Computed properties of Hf3Zr2C4N (Cm)

The starting structure is that of HfC (Fm-3m), with 2/5 of the Hf replaced by Zr and 1/5 of the C replaced by N in one ordered arrangement.

PBEsol: plane-wave DFT (VASP), gave the structure
PET-OMat-S: machine-learned potential, relaxed for itself

Computing times, on virtual CPUs of a shared server
Method | k-points | Work | Runs | Total CPU time
PBEsol (VASP) | 10×10×10 | 5 cells of 10 atoms, relaxed | 24 | 6.3 h
LAK (VASP) | 10×10×10 | 5 cells of 10 atoms, fixed geometry | 5 | 5.9 h
PET-OMat-S | n/a | 5 cells of 10 atoms, relaxed, some with phonons and elastic constants | 143 | 1.1 min
This crystal was computed as one of a series. A total includes any relaxation, mostly from another method's geometry, and further runs for band edges, spin states, other properties or references, whose cells and meshes can differ.

The formation energy's elemental references include diamond-cubic C. The density of states is a broadened average over interpolated bands, and can be 20% or more from the value at the Fermi level itself. The k-mesh alone can make changes of about 3% in the density of states, so its trend here is hardly resolved.

The crystal is monoclinic (Cm). Its primitive cell in POSCAR format:
Hf3Zr2C4N
1.0
-3.2613 0 0
1.6306 -2.6601 4.7067
1.6306 5.3272 4.7066
C N Zr Hf
4 1 2 3
Direct
0.2001 0.0984 0.3018
0.4002 0.7054 0.095
0.9997 0.4941 0.5052
0.599 0.3022 0.8958
0.8015 0.9002 0.7027
0.6001 0.8 0.4002
0.8 0.4006 0.1994
0.9998 0.0004 0.9992
0.1994 0.5978 0.8011
0.4003 0.2009 0.5996

At 0 K, PET-OMat-S finds no imaginary vibration in a supercell of 80 atoms.

Method | Formation energy (eV/atom) | Volume per atom (Å³) | Bulk modulus (GPa) | Density of states at E_F (states/eV per atom)
PBEsol | −1.224 | 12.26 | n/a | 0.17
PET-OMat-S | −1.184 | 12.58 | 233 | n/a

It has no band gap in PBEsol, and the states at the Fermi level are mainly Hf d, C p and Zr d.